Ag2Al2S2TeSe (P1)

This crystal was built from CuAlSTe (Cc) by replacing 50% of the Te by Se in an ordered pattern, then replacing Cu by Ag.

The geometry is from r2SCAN (our DFT code, 500 eV cutoff). Single-point runs followed with the hybrid HSE06 (our DFT code). Values from PBEsol (our DFT code) follow a separate relaxation.

Computing times, on virtual CPUs of a shared AMD EPYC server
Method | k-points | One run
r2SCAN (our DFT code) | 5×5×5 | 2.2 min on 1 CPU
PBEsol (our DFT code) | 5×5×5 | 85 s on 1 CPU
LAK (VASP) | 5×5×5 | not given
B3PW91 (VASP) | 3×3×3 | not given
HSE06 (our DFT code) | 3×3×3 | 65 s on 1 CPU
One run is the wall time to compute the 8-atom cell from scratch, at fixed geometry with those k-points, plus any analysis of its bands, orbitals and charges, which differs between methods.

Spin-orbit coupling is left out of the properties listed below, though the crystal holds Te. The formation energy's elemental references include the S8 molecule.

The crystal is triclinic (P1). Its primitive cell in fractional coordinates:
a, b, c = 5.902, 6.042, 6.756 Å; α, β, γ = 114.42°, 115.3°, 90.12°
Al 0.6646 0.424 0.5079
Al 0.4166 0.6346 0.9912
S 0.7391 0.5311 0.2524
S 0.5354 0.7255 0.7502
Ag 0.8485 0.1534 0.9837
Ag 0.1489 0.8752 0.5151
Se 0.0331 0.3123 0.7492
Te 0.2972 0.0273 0.245

Al has 2 S at 2.27 to 2.28, 1 Se at 2.39 to 2.40 and 1 Te at 2.60 Å; Ag has 2 S at 2.55 to 2.59, 1 Se at 2.71 to 2.72 and 1 Te at 2.77 to 2.80 Å.

At 0 K, r2SCAN finds no imaginary vibration at the zone centre.

Property | r2SCAN | HSE06 | PBEsol
Band gap (eV) | 1.96 | 2.46 | 1.28
Formation energy (eV/atom) | −0.740 | n/a | −0.581
Volume per atom (Å³) | 24.20 | n/a | 23.54
Mean static permittivity | 8.6 | n/a | n/a
Bulk modulus (GPa) | n/a | n/a | 62
Harmonic-mean electron mass (m_e) | 0.198 | n/a | 0.159

In r2SCAN the gap is direct; the valence edge is mainly S p, Te p, Ag d and Se p; the conduction edge is mainly Ag s and Al s.